Relaxed structures: Hf2ZnAl

The crystal structure of Hf2ZnAl was changed from Pmmm to P4/mmm or Amm2. The composition was held, and the atoms and the lattice relaxed within each structure's symmetry.

Hf2ZnAl (Pmmm), relaxed in SOGGA (VASP):
{"group": "Pmmm", "cell": {"a": 2.985, "b": 3.963, "c": 5.977}, "sites": [["Al", "1h", 0.5, 0.5, 0.5], ["Hf", "2q", 0, 0, 0.2473], ["Zn", "1f", 0.5, 0.5, 0]]}

Hf2ZnAl (Pmmm), relaxed in r2SCAN+SOC (our DFT code):
{"group": "Pmmm", "cell": {"a": 3.024, "b": 3.97, "c": 6.041}, "sites": [["Al", "1h", 0.5, 0.5, 0.5], ["Hf", "2q", 0, 0, 0.248], ["Zn", "1f", 0.5, 0.5, 0]]}

Hf2ZnAl (P4/mmm), relaxed in PBEsol (our DFT code):
{"group": "P4/mmm", "cell": {"a": 2.98, "c": 7.996}, "sites": [["Al", "1d", 0.5, 0.5, 0.5], ["Hf", "2g", 0, 0, 0.2452], ["Zn", "1c", 0.5, 0.5, 0]]}

Hf2ZnAl (P4/mmm), relaxed in SOGGA (VASP):
{"group": "P4/mmm", "cell": {"a": 2.976, "c": 7.962}, "sites": [["Al", "1d", 0.5, 0.5, 0.5], ["Hf", "2g", 0, 0, 0.2446], ["Zn", "1c", 0.5, 0.5, 0]]}

Hf2ZnAl (P4/mmm), relaxed in LDA (VASP):
{"group": "P4/mmm", "cell": {"a": 2.944, "c": 7.954}, "sites": [["Al", "1d", 0.5, 0.5, 0.5], ["Hf", "2g", 0, 0, 0.2445], ["Zn", "1c", 0.5, 0.5, 0]]}

Hf2ZnAl (P4/mmm), relaxed in r2SCAN+SOC (our DFT code):
{"group": "P4/mmm", "cell": {"a": 3.01, "c": 7.981}, "sites": [["Al", "1d", 0.5, 0.5, 0.5], ["Hf", "2g", 0, 0, 0.245], ["Zn", "1c", 0.5, 0.5, 0]]}

Hf2ZnAl (Amm2), relaxed in PBEsol (our DFT code):
{"group": "Amm2", "cell": {"a": 4.125, "b": 3.252, "c": 10.84}, "sites": [["Al", "2b", 0.5, 0, 0.5995], ["Hf", "2a", 0, 0, 0.9967], ["Hf", "2b", 0.5, 0, 0.3323], ["Zn", "2a", 0, 0, 0.734]]}

Hf2ZnAl (Amm2), relaxed in SOGGA (VASP):
{"group": "Amm2", "cell": {"a": 4.123, "b": 3.242, "c": 10.814}, "sites": [["Al", "2b", 0.5, 0, 0.5995], ["Hf", "2a", 0, 0, 0.9968], ["Hf", "2b", 0.5, 0, 0.332], ["Zn", "2a", 0, 0, 0.7341]]}

Hf2ZnAl (Amm2), relaxed in LDA (VASP):
{"group": "Amm2", "cell": {"a": 4.079, "b": 3.229, "c": 10.752}, "sites": [["Al", "2b", 0.5, 0, 0.5996], ["Hf", "2a", 0, 0, 0.9963], ["Hf", "2b", 0.5, 0, 0.3323], ["Zn", "2a", 0, 0, 0.7342]]}

Hf2ZnAl (Amm2), relaxed in r2SCAN+SOC (our DFT code):
{"group": "Amm2", "cell": {"a": 4.141, "b": 3.286, "c": 10.849}, "sites": [["Al", "2b", 0.5, 0, 0.5991], ["Hf", "2a", 0, 0, 0.9983], ["Hf", "2b", 0.5, 0, 0.3309], ["Zn", "2a", 0, 0, 0.7341]]}
